Orthorhombic Pb2NiF6 from first principles

The starting structure is that of Sr2CuF6 (Cmce), with Cu replaced by Ni, and Sr replaced by Pb.

VASP relaxed the atoms and the lattice in PBE+U, with PBE PAW potentials (F, Ni_pv, Pb_d), a 520 eV cutoff, Gaussian smearing of 0.05 eV, U = 6.2 eV on Ni d and 4×4×4 k-points along the computed cell's own vectors. r2SCAN was run once at that geometry, with no U, from the same starting spins. The spins are collinear and spin–orbit coupling is left out, so no moment has an orbital part. An atom's moment is the part within a sphere round it, so the atoms' moments needn't add up to the cell's. In a test, such moments on V to Ni lay typically 0.2 to 0.4 μB from measured ordered moments. In a test, a search of spin orders like the one below ended with antiparallel spins for three in four known antiferromagnets, and with parallel ones for seven in eight ferromagnets.

Computing times, on virtual CPUs of a shared server
Method | k-points | Work | Runs | Total CPU time
PBE+U (VASP) | 4×4×4 | 1 cell of 18 atoms, relaxed | 3 | 15 h
r2SCAN (VASP) | 4×4×4 | 1 cell of 18 atoms, fixed geometry | 1 | 2.7 h
A total includes any relaxation, mostly from another method's geometry, and further runs for band edges, spin states, other properties or references, whose cells and meshes can differ.

A machine-learned potential finds that the relaxed structure, once disturbed, distorts and gains about 51 meV per atom or more. The PBE+U formation energy is against the pure elements, each relaxed by the same method but with no U on Ni. It includes the fitted corrections of Wang et al. (2021) that the Materials Project uses: −0.462 eV for each F and −2.541 eV for each Ni. In a test on known compounds, such values lay typically 0.05 eV per atom from measured enthalpies, and over 0.18 in one case of ten. It doesn't show whether the crystal is stable against other compounds.

The crystal is orthorhombic, Cmce (No. 64), with a = 17.131 Å, b = 5.847 Å, c = 5.837 Å. These and the sites are of the conventional cell, and the computed one has 18 atoms.

Element | Site | Position | Spin moment in PBE+U (μB) | Spin moment in r2SCAN (μB)
F | 16g | 0.0782, 0.3268, 0.1740 | 0.02 | 0.04
F | 8e | 1/4, 0.2421, 1/4 | 0.00 | 0.00
Ni | 4b | 0, 0, 1/2 | 1.84 | 1.76
Pb | 8d | 0.1610, 0, 0 | 0.00 | 0.00

Property | Method and value
Net spin moment of the 18-atom cell | PBE+U gives 4.00 μB, r2SCAN gives 4.00 μB
Formation energy | PBE+U gives −2.514 eV/atom
Volume | PBE+U gives 16.24 Å³ per atom

In PBE+U the state given has parallel spins, and a gap at the computed k-points. Its spins started with sizes of 3 μB on Ni. The crystal was first relaxed from a start with parallel spins, and one other pattern of signs was then tried at that geometry. The first state is the one given. The other had antiparallel spins that cancel, and lay 839 meV per atom of Ni above it. An order that wasn't tried may lie lower. The relaxation kept the symmetry of the atoms and their starting spins. Any distortions of under 0.02 Å were then averaged out.